Relaxed structures: RhPdNiAl

Films of RhPdNiAl with (110) faces were cut to different thicknesses. Each has the bulk's composition, and bare surfaces. The in-plane lattice was held at the bulk's, and all atoms relaxed.

The (110) surface of RhPdNiAl (F-43m), 4.2 Å film, spin-polarized, relaxed in PBEsol:
8
Lattice="5.9147 0 0 0 4.1823 0 0 0 15.0913" pbc="T T F"
Pd 1.502 0 6.432
Ni 3.037 2.091 6.547
Al 5.841 2.091 6.5
Rh 4.407 0 6.664
Rh 1.449 2.091 8.428
Ni 0.079 0 8.544
Al 2.884 0 8.591
Pd 4.46 2.091 8.659

The (110) surface of RhPdNiAl (F-43m), 6.3 Å film, spin-polarized, relaxed in PBEsol:
12
Lattice="5.9147 0 0 0 4.1823 0 0 0 17.1825" pbc="T T F"
Pd 1.477 0 6.537
Ni 3.017 2.091 6.461
Al 5.898 2.091 6.535
Rh 4.39 0 6.608
Al 2.934 0 8.591
Ni 5.9 0 8.591
Rh 1.54 2.091 8.591
Pd 4.421 2.091 8.591
Pd 1.477 0 10.645
Rh 4.39 0 10.574
Al 5.898 2.091 10.648
Ni 3.017 2.091 10.722

The (110) surface of RhPdNiAl (F-43m), 8.4 Å film, spin-polarized, relaxed in PBEsol:
16
Lattice="5.9147 0 0 0 4.1823 0 0 0 19.2738" pbc="T T F"
Pd 1.488 0 6.529
Ni 3.05 2.091 6.483
Al 5.871 2.091 6.531
Rh 4.366 0 6.598
Ni 5.887 0 8.539
Rh 1.519 2.091 8.549
Al 2.971 0 8.619
Pd 4.422 2.091 8.665
Pd 1.465 0 10.609
Rh 4.476 0 10.725
Al 0.013 2.091 10.654
Ni 2.929 2.091 10.735
Al 2.913 0 12.743
Rh 1.408 2.091 12.676
Pd 4.445 2.091 12.744
Ni 0.093 0 12.791
